Crystal record: Hf3Zr5C2N2 (C2)

This crystal was derived from Ti2N (I41/amd) by making a 1 + 1 superlattice of N and C (001) planes, then replacing Ti by Zr, then replacing 37.5% of the Zr by Hf in an ordered pattern.

Method
VASP relaxed the cell in r2SCAN, with PBE PAW potentials (C, N, Zr_sv, Hf_pv), a 520 eV cutoff, Gaussian smearing of 0.1 eV. A copy was also relaxed with PBEsol (VASP) and the machine-learned potential MACE-MPA-0.

Computing times, on virtual CPUs of a shared Intel Xeon server
Method | k-points | One run
r2SCAN (VASP) | 6×6×5 | not given
r2SCAN (GPAW) | 6×6×5 | 24 min on 8 CPUs
PBEsol (VASP) | 6×6×5 | not given
OFR2 (VASP) | 6×6×5 | not given
MACE-MPA-0 | n/a | under 1 s on 1 CPU
One run is the wall time to compute the 12-atom cell from scratch, at fixed geometry with those k-points, plus any analysis of its bands, orbitals and charges, which differs between methods.

The formation energy's elemental references include diamond-cubic C. The density of states is a broadened average over interpolated bands, and can be 20% or more from the value at the Fermi level itself.

Properties
Formation energy (eV/atom): r2SCAN gives −1.081, PBEsol gives −1.027, MACE-MPA-0 gives −0.936
Volume per atom (Å³): r2SCAN gives 16.56, PBEsol gives 16.18, MACE-MPA-0 gives 16.43
Bulk modulus (GPa): MACE-MPA-0 gives 151
Density of states within 0.4 eV of E_F (states/eV per atom): r2SCAN gives 0.46, PBEsol gives 0.55

It has no band gap in r2SCAN, and the states at the Fermi level are mainly Zr d and Hf d.

Stability
At 0 K, MACE-MPA-0 finds no imaginary vibration at the zone centre.

Structure
The crystal is monoclinic (C2). Its primitive cell in extended XYZ format, in Å:
12
Lattice="-2.263 -2.2819 4.8101 2.263 2.2819 4.8101 -4.526 4.5639 0" pbc="T T T"
C -2.263 0 2.417
C -4.526 2.282 7.203
N -4.527 4.525 4.786
N -4.525 0.039 4.786
Zr -0.013 0.002 7.061
Zr -2.25 2.28 2.251
Zr 0 2.282 4.951
Zr -2.263 0 4.681
Zr -2.263 4.564 4.674
Hf -4.526 2.282 4.967
Hf -2.262 2.306 7.376
Hf -4.527 4.54 2.566